Relaxed structures: Pt2STe

A uniaxial stress strained a sheet of Pt2STe along a shortest lattice vector. Positive strain is tensile. The atoms and the rest of the lattice relaxed, so that the only stress is the imposed one.

A sheet of Pt2STe, relaxed in PBEsol (GPAW):
4
Lattice="3.7386 0 0 -1.8693 3.2377 0 0 0 16.9331" pbc="T T F"
S 0 0 6.549
Pt 0 2.158 7.407
Pt 1.869 1.079 9.014
Te 0 0 10.422

A sheet of Pt2STe, -1% uniaxial strain along a shortest lattice vector, relaxed in PBEsol (GPAW):
4
Lattice="3.7012 0 0 -1.8506 3.2565 0 0 0 16.9331" pbc="T T F"
S 0 0.025 6.541
Pt 0 2.179 7.405
Pt 1.851 1.078 9.017
Te 1.851 3.231 10.43

A sheet of Pt2STe, -0.5% uniaxial strain along a shortest lattice vector, relaxed in PBEsol (GPAW):
4
Lattice="3.7198 0 0 -1.8599 3.2473 0 0 0 16.9331" pbc="T T F"
S 0 0.013 6.545
Pt 0 2.169 7.406
Pt 1.86 1.079 9.016
Te 1.86 3.234 10.426

A sheet of Pt2STe, +0.5% uniaxial strain along a shortest lattice vector, relaxed in PBEsol (GPAW):
4
Lattice="3.7572 0 0 -1.8786 3.2279 0 0 0 16.9331" pbc="T T F"
S 1.879 3.215 6.553
Pt 0 2.148 7.408
Pt 1.879 1.08 9.013
Te 0 0.013 10.419

A sheet of Pt2STe, +1% uniaxial strain along a shortest lattice vector, relaxed in PBEsol (GPAW):
4
Lattice="3.7759 0 0 -1.888 3.2178 0 0 0 16.9331" pbc="T T F"
S 1.888 3.191 6.557
Pt 0 2.138 7.409
Pt 1.888 1.081 9.012
Te 0 0.027 10.415

A sheet of Pt2STe, +1% uniaxial strain along a shortest lattice vector, other dimensions held, relaxed in PBEsol (GPAW):
4
Lattice="3.7759 0 0 -1.888 3.2377 0 0 0 16.9331" pbc="T T F"
S 1.888 3.221 6.569
Pt 0 2.154 7.412
Pt 1.888 1.084 9.008
Te 0 0.016 10.404
